Computed properties of Zr3S (Cmcm)

The starting structure is a calculated one from the Alexandria database (agm005543229).

How was it computed?
Structure relaxed by r2SCAN in our DFT code. Also run on that structure: the hybrid HSE06 (our DFT code). Relaxed separately: PBEsol (our DFT code) and the machine-learned potential PET-MAD-S 1.6.

Computing times, on virtual CPUs of a shared AMD EPYC server
Method | k-points | One run
r2SCAN (our DFT code) | 11×11×5 | 74 s on 1 CPU
r2SCAN (VASP) | 11×11×5 | not given
PBEsol (our DFT code) | 11×11×5 | 54 s on 1 CPU
r2SCAN+SOC (our DFT code) | 11×11×5 | 2.4 min on 2 CPUs
mBEEF (VASP) | 11×11×5 | not given
HSE06 (our DFT code) | 10×10×5 | 1.8 min on 8 CPUs
PET-MAD-S 1.6 | n/a | under 1 s on 1 CPU
One run is the wall time to compute the 8-atom cell from scratch, at fixed geometry with those k-points, plus any analysis of its bands, orbitals and charges, which differs between methods.

The formation energy's elemental references include the S8 molecule. HSE06 tends to make a metal's bands too wide and its moments too large, so a GGA is often nearer to measurement. The density of states is a broadened average over interpolated bands, and can be 20% or more from the value at the Fermi level itself.

Where are the atoms?
{"space_group": "Cmcm (No. 63)", "abc_angstrom": [3.635, 10.168, 8.471], "angles": [90, 90, 90], "sites": [["S", "4c", 0, 0.23, 0.25], ["Zr", "4c", 0, 0.057, 0.75], ["Zr", "8f", 0, 0.6397, 0.046]]}

What does the calculation predict?
Property | r2SCAN | HSE06 | PBEsol | PET-MAD-S 1.6
Formation energy (eV/atom) | −0.934 | n/a | −0.929 | −0.944
Volume per atom (Å³) | 19.56 | n/a | 18.83 | 19.71
Bulk modulus (GPa) | n/a | n/a | 128 | 111
Density of states at E_F (states/eV per atom) | 0.54 | 0.38 | 0.63 | n/a
Shear modulus (GPa) | n/a | n/a | 57 | 51
Debye temperature from elasticity (K) | n/a | n/a | 365 | 347
Highest phonon at Γ (cm⁻¹) | n/a | n/a | 304 | 290

It has no band gap in r2SCAN, and the states at the Fermi level are mainly Zr d. It has none in HSE06 either.

What is known of its stability?
At 0 K, PBEsol finds no imaginary vibration at the zone centre.